Relaxed structures: Zr2Fe

In Zr2Fe, one Fe atom in 8 was replaced by Al or Co. All runs used one cell of 24 atoms, in which the atoms and the lattice relaxed.

Co substituting for Fe in Zr2Fe (I4/mcm), 1 in 8, relaxed in r2SCAN (VASP):
{"group": "I422", "cell": {"a": 8.814, "c": 11.466}, "sites": [["Co", "2a", 0, 0, 0], ["Fe", "2b", 0, 0, 0.5], ["Fe", "4c", 0, 0.5, 0], ["Fe", "4d", 0, 0.5, 0.25], ["Fe", "4e", 0, 0, 0.2474], ["Zr", "16k", 0.0693, 0.2519, 0.8748], ["Zr", "16k", 0.0697, 0.2494, 0.3748]]}

Co substituting for Fe in Zr2Fe (I4/mcm), 1 in 8, relaxed in PBEsol (VASP):
{"group": "I422", "cell": {"a": 8.747, "c": 11.264}, "sites": [["Co", "2a", 0, 0, 0], ["Fe", "2b", 0, 0, 0.5], ["Fe", "4c", 0, 0.5, 0], ["Fe", "4d", 0, 0.5, 0.25], ["Fe", "4e", 0, 0, 0.2472], ["Zr", "16k", 0.0709, 0.2517, 0.8748], ["Zr", "16k", 0.0713, 0.2494, 0.3748]]}
